Relaxed structures: GaSb

The amount of Sn in GaSb was varied, by putting it in place of one Ga atom in cells of 32, 16 and 8 atoms. In each cell the atoms and the lattice relaxed.

Sn substituting for Ga in GaSb (F-43m), 6.25% Sn, relaxed in PBE (VASP):
{"group": "I-43m", "cell": {"a": 12.521}, "sites": [["Ga", "6b", 0, 0, 0.5], ["Ga", "24g", 0.0017, 0.2523, 0.2523], ["Sb", "8c", 0.1327, 0.1327, 0.8673], ["Sb", "24g", 0.1244, 0.1244, 0.3753], ["Sn", "2a", 0, 0, 0]]}

Sn substituting for Ga in GaSb (F-43m), 12.5% Sn, relaxed in PBE (VASP):
{"group": "F-43m", "cell": {"a": 12.617}, "sites": [["Ga", "4b", 0, 0, 0.5], ["Ga", "24g", 0.0034, 0.25, 0.25], ["Sb", "16e", 0.1243, 0.1243, 0.3757], ["Sb", "16e", 0.1314, 0.1314, 0.8686], ["Sn", "4a", 0, 0, 0]]}

Sn substituting for Ga in GaSb (F-43m), 25% Sn, relaxed in PBE (VASP):
{"group": "P-43m", "cell": {"a": 6.392}, "sites": [["Ga", "3c", 0, 0.5, 0.5], ["Sb", "4e", 0.2619, 0.2619, 0.7381], ["Sn", "1a", 0, 0, 0]]}
